Relaxed structures from a DFT study of 3C-SiC (F-43m) with Bi on 1.56% of the Si sites (7.6×10²⁰ cm⁻³); periodic array of neutral dopants, at the undoped r2SCAN lattice

They can include metastable forms, forms that only their symmetry keeps from distorting, and reference structures, such as a clean host or a free molecule. Many lattices were held, and may come from another functional.

A doped cell (1 Bi, 64 C and 63 Si atoms), relaxed in r2SCAN on the undoped crystal's lattice:
128
Lattice="0 8.7134 8.7134 8.7134 0 8.7134 8.7134 8.7134 0" pbc="T T T"
Bi 0 0 0
Si 2.228 2.228 -0.001
Si 4.357 4.357 -0.001
Si 6.485 6.485 -0.001
C 3.288 3.288 1.096
C 5.426 5.426 1.096
C 1.232 1.232 1.232
C 7.481 7.481 1.232
Si 2.228 -0.001 2.228
Si -0.001 2.228 2.228
Si 8.715 6.485 2.228
Si 6.485 8.715 2.228
C 3.288 1.096 3.288
C 1.096 3.288 3.288
C 5.445 3.269 3.269
C 3.269 5.445 3.269
C 7.617 5.426 3.288
C 5.426 7.617 3.288
C 9.801 7.625 3.266
C 7.625 9.801 3.266
Si 4.357 -0.001 4.357
Si -0.001 4.357 4.357
Si 4.357 4.357 4.357
Si 8.714 4.357 4.357
Si 6.532 6.532 4.365
Si 4.357 8.714 4.357
Si 8.713 8.713 4.363
Si 10.895 10.895 4.365
C 5.426 1.096 5.426
C 3.269 3.269 5.445
C 7.617 3.288 5.426
C 1.096 5.426 5.426
C 5.445 5.445 5.445
C 9.803 5.445 5.445
C 3.288 7.617 5.426
C 7.624 7.624 5.446
C 11.982 7.624 5.445
C 5.445 9.803 5.445
C 9.803 9.803 5.446
C 7.624 11.982 5.445
Si 6.485 -0.001 6.485
Si 8.715 2.228 6.485
Si 6.532 4.365 6.532
Si -0.001 6.485 6.485
Si 4.365 6.532 6.532
Si 8.714 6.536 6.536
Si 2.228 8.715 6.485
Si 6.536 8.714 6.536
Si 10.891 8.712 6.536
Si 8.712 10.891 6.536
Si 13.061 10.895 6.532
Si 10.895 13.061 6.532
C 7.481 1.232 7.481
C 1.232 7.481 7.481
C 5.426 3.288 7.617
C 9.801 3.266 7.625
C 3.288 5.426 7.617
C 7.624 5.446 7.624
C 11.982 5.445 7.624
C 5.446 7.624 7.624
C 9.803 7.624 7.624
C 14.16 7.625 7.625
C 3.266 9.801 7.625
C 7.624 9.803 7.624
C 11.981 9.803 7.624
C 5.445 11.982 7.624
C 9.803 11.981 7.624
C 7.625 14.16 7.625
Si 6.485 2.228 8.715
Si 4.357 4.357 8.714
Si 8.713 4.363 8.713
Si 2.228 6.485 8.715
Si 6.536 6.536 8.714
Si 10.891 6.536 8.712
Si 4.363 8.713 8.713
Si 8.713 8.713 8.713
Si 13.064 8.713 8.713
Si 6.536 10.891 8.712
Si 10.891 10.891 8.714
Si 8.713 13.064 8.713
C 7.625 3.266 9.801
C 5.445 5.445 9.803
C 9.803 5.446 9.803
C 3.266 7.625 9.801
C 7.624 7.624 9.803
C 11.981 7.624 9.803
C 5.446 9.803 9.803
C 9.803 9.803 9.803
C 14.16 9.801 9.801
C 7.624 11.981 9.803
C 11.982 11.982 9.803
C 9.801 14.16 9.801
Si 10.895 4.365 10.895
Si 8.712 6.536 10.891
Si 13.061 6.532 10.895
Si 6.536 8.712 10.891
Si 10.891 8.714 10.891
Si 4.365 10.895 10.895
Si 8.714 10.891 10.891
Si 13.066 10.895 10.895
Si 6.532 13.061 10.895
Si 10.895 13.066 10.895
Si 15.245 13.074 10.895
Si 13.074 15.245 10.895
C 7.624 5.445 11.982
C 5.445 7.624 11.982
C 9.803 7.624 11.981
C 7.624 9.803 11.981
C 11.982 9.803 11.982
C 9.803 11.982 11.982
C 14.159 11.981 11.981
C 11.981 14.159 11.981
Si 10.895 6.532 13.061
Si 8.713 8.713 13.064
Si 6.532 10.895 13.061
Si 10.895 10.895 13.066
Si 15.245 10.895 13.074
Si 13.07 13.07 13.07
Si 10.895 15.245 13.074
Si 15.245 15.245 13.066
C 7.625 7.625 14.16
C 9.801 9.801 14.16
C 11.981 11.981 14.159
C 14.159 14.159 14.159
Si 13.074 10.895 15.245
Si 10.895 13.074 15.245
Si 15.245 13.066 15.245
Si 13.066 15.245 15.245
